Relaxed structures: Bi3SbTe6

In a sheet of Bi3SbTe6, a fraction x of the Te atoms was replaced by Se. Every composition used one cell of 10 atoms with 6 of these sites, and the atoms and the in-plane lattice relaxed.

A sheet of Bi3SbTe4Se2, relaxed in PBEsol (VASP):
10
Lattice="4.2444 0 0 0 7.3438 0 0 0 20.4237" pbc="T T F"
Te 0 2.365 6.422
Se 2.122 6.192 6.659
Sb 2.122 1.161 8.11
Bi 0 4.927 8.157
Te 0 0.03 10.153
Te 2.122 3.651 10.172
Bi 2.122 6.149 12.22
Bi 0 2.431 12.288
Se 2.122 1.221 13.761
Te 0 4.921 14.014

A sheet of Bi3SbTe3Se3, relaxed in PBEsol (VASP):
10
Lattice="4.1999 0 0 0 7.2456 0 0 0 20.2847" pbc="T T F"
Te 0 2.331 6.338
Se 2.1 6.064 6.707
Sb 2.1 1.169 8.071
Bi 0 4.78 8.228
Te 0 0.031 10.086
Se 2.1 3.624 10.111
Bi 0 2.474 12.078
Bi 2.1 6.034 12.121
Se 2.1 1.243 13.567
Te 0 4.854 13.957

A sheet of Bi3SbTeSe5, relaxed in PBEsol (VASP):
10
Lattice="4.1231 0 0 0 7.1432 0 0 0 20.1458" pbc="T T F"
Se 0 2.3 6.477
Se 2.062 6.002 6.573
Sb 2.062 1.195 7.977
Bi 0 4.704 8.113
Te 0 0.028 10.015
Se 2.062 3.57 10.04
Bi 0 2.45 12.056
Bi 2.062 5.916 12.073
Se 2.062 1.212 13.568
Se 0 4.767 13.679
